Monoclinic VMoH from first principles

VMoH was modelled from TiMoH (Cm; itself made from V2H by substitution) by replacing Ti by V.

How was it computed?
VASP relaxed the cell in PBEsol, with PBE PAW potentials (H, V_sv, Mo_sv), a 520 eV cutoff, Gaussian smearing of 0.1 eV. A copy was also relaxed with the machine-learned potential PET-OMat-S.

Computing times, on virtual CPUs of a shared server
Method | k-points | One run
PBEsol (VASP) | 15×15×8 | not given
r2SCAN (Quantum ESPRESSO) | 15×15×8 | 4.2 min on 4 CPUs
PET-OMat-S | n/a | under 1 s on 1 CPU
One run is the wall time to compute the 3-atom cell from scratch, at fixed geometry with those k-points, plus any analysis of its bands, orbitals and charges, which differs between methods.

The density of states is a broadened average over interpolated bands, and can be 20% or more from the value at the Fermi level itself. The Fermi velocity is from interpolated bands, which at times puts it 10 to 20% too low.

Where are the atoms?
The crystal is monoclinic (Cm). Its primitive cell in POSCAR format:
VMoH
1.0
2.2131 -1.5588 0.137
2.2131 1.5588 0.137
-0.3039 0 4.4406
H V Mo
1 1 1
Direct
0.077 0.077 0.0843
0.7081 0.7081 0.2201
0.2149 0.2149 0.6955

What is known of its stability?
At 0 K, PET-OMat-S finds no imaginary vibration at the zone centre.

What does the calculation predict?
Property | PBEsol | PET-OMat-S
Formation energy (eV/atom) | −0.145 | −0.097
Volume per atom (Å³) | 10.26 | 10.59
Bulk modulus (GPa) | n/a | 207
Density of states at E_F (states/eV per atom) | 0.40 | n/a
Mean Fermi velocity (10⁵ m/s) | 5.4 | n/a

It has no band gap in PBEsol, and the states at the Fermi level are mainly V d and Mo d.